Relaxed structures: GeN2

In GeN2, every N atom was replaced by P or As. Each began in the structure of GeN2, and the atoms and the lattice relaxed within its symmetry.

GeN2 (Pa-3), relaxed in vdW-DF-cx (Quantum ESPRESSO):
{"group": "Pa-3", "cell": {"a": 4.696}, "sites": [["Ge", "4a", 0, 0, 0], ["N", "8c", 0.0893, 0.5893, 0.9107]]}

GeAs2 (Pa-3), relaxed in r2SCAN (VASP):
{"group": "Pa-3", "cell": {"a": 6.291}, "sites": [["As", "8c", 0.1093, 0.6093, 0.8907], ["Ge", "4a", 0, 0, 0]]}

GeAs2 (Pa-3), relaxed in PBEsol (VASP):
{"group": "Pa-3", "cell": {"a": 6.26}, "sites": [["As", "8c", 0.1108, 0.6108, 0.8892], ["Ge", "4a", 0, 0, 0]]}

GeAs2 (Pa-3), relaxed in vdW-DF-cx (Quantum ESPRESSO):
{"group": "Pa-3", "cell": {"a": 6.29}, "sites": [["As", "8c", 0.1109, 0.6109, 0.8891], ["Ge", "4a", 0, 0, 0]]}
